Relaxed structures: Cu3Ni

A uniaxial stress strained Cu3Ni along [100]. Positive strain is tensile. The atoms and the rest of the lattice relaxed, so that the only stress is the imposed one.

Cu3Ni (I4/mmm), relaxed in LDA (CP2K):
{"group": "I4/mmm", "cell": {"a": 3.531, "c": 6.916}, "sites": [["Cu", "2b", 0, 0, 0.5], ["Cu", "4d", 0, 0.5, 0.25], ["Ni", "2a", 0, 0, 0]]}

Cu3Ni (I4/mmm), -2% uniaxial strain along [100], relaxed in r2SCAN (VASP):
{"group": "Immm", "cell": {"a": 3.503, "b": 3.596, "c": 7.068}, "sites": [["Cu", "2c", 0, 0, 0.5], ["Cu", "4j", 0, 0.5, 0.25], ["Ni", "2a", 0, 0, 0]]}

Cu3Ni (I4/mmm), -2% uniaxial strain along [100], relaxed in PBEsol (VASP):
{"group": "Immm", "cell": {"a": 3.489, "b": 3.582, "c": 7.05}, "sites": [["Cu", "2c", 0, 0, 0.5], ["Cu", "4j", 0, 0.5, 0.25], ["Ni", "2a", 0, 0, 0]]}

Cu3Ni (I4/mmm), -1% uniaxial strain along [100], relaxed in r2SCAN (VASP):
{"group": "Immm", "cell": {"a": 3.539, "b": 3.585, "c": 7.031}, "sites": [["Cu", "2c", 0, 0, 0.5], ["Cu", "4j", 0, 0.5, 0.25], ["Ni", "2a", 0, 0, 0]]}

Cu3Ni (I4/mmm), -1% uniaxial strain along [100], relaxed in PBEsol (VASP):
{"group": "Immm", "cell": {"a": 3.525, "b": 3.57, "c": 7.012}, "sites": [["Cu", "2c", 0, 0, 0.5], ["Cu", "4j", 0, 0.5, 0.25], ["Ni", "2a", 0, 0, 0]]}

Cu3Ni (I4/mmm), +1% uniaxial strain along [100], relaxed in r2SCAN (VASP):
{"group": "Immm", "cell": {"a": 3.568, "b": 3.61, "c": 6.949}, "sites": [["Cu", "2c", 0, 0, 0.5], ["Cu", "4j", 0, 0.5, 0.25], ["Ni", "2a", 0, 0, 0]]}

Cu3Ni (I4/mmm), +1% uniaxial strain along [100], relaxed in PBEsol (VASP):
{"group": "Immm", "cell": {"a": 3.553, "b": 3.596, "c": 6.934}, "sites": [["Cu", "2c", 0, 0, 0.5], ["Cu", "4j", 0, 0.5, 0.25], ["Ni", "2a", 0, 0, 0]]}

Cu3Ni (I4/mmm), +2% uniaxial strain along [100], relaxed in r2SCAN (VASP):
{"group": "Immm", "cell": {"a": 3.565, "b": 3.646, "c": 6.902}, "sites": [["Cu", "2c", 0, 0, 0.5], ["Cu", "4j", 0, 0.5, 0.25], ["Ni", "2a", 0, 0, 0]]}

Cu3Ni (I4/mmm), +2% uniaxial strain along [100], relaxed in PBEsol (VASP):
{"group": "Immm", "cell": {"a": 3.548, "b": 3.632, "c": 6.893}, "sites": [["Cu", "2c", 0, 0, 0.5], ["Cu", "4j", 0, 0.5, 0.25], ["Ni", "2a", 0, 0, 0]]}

Cu3Ni (I4/mmm), +2% uniaxial strain along [100], relaxed in LDA (CP2K):
{"group": "Immm", "cell": {"a": 3.517, "b": 3.601, "c": 6.835}, "sites": [["Cu", "2c", 0, 0, 0.5], ["Cu", "4j", 0, 0.5, 0.2501], ["Ni", "2a", 0, 0, 0]]}

Cu3Ni (I4/mmm), +2% uniaxial strain along [100], other dimensions held, relaxed in r2SCAN (VASP):
{"group": "Immm", "cell": {"a": 3.575, "b": 3.646, "c": 6.991}, "sites": [["Cu", "2c", 0, 0, 0.5], ["Cu", "4j", 0, 0.5, 0.25], ["Ni", "2a", 0, 0, 0]]}

Cu3Ni (I4/mmm), +2% uniaxial strain along [100], other dimensions held, relaxed in PBEsol (VASP):
{"group": "Immm", "cell": {"a": 3.561, "b": 3.632, "c": 6.974}, "sites": [["Cu", "2c", 0, 0, 0.5], ["Cu", "4j", 0, 0.5, 0.25], ["Ni", "2a", 0, 0, 0]]}
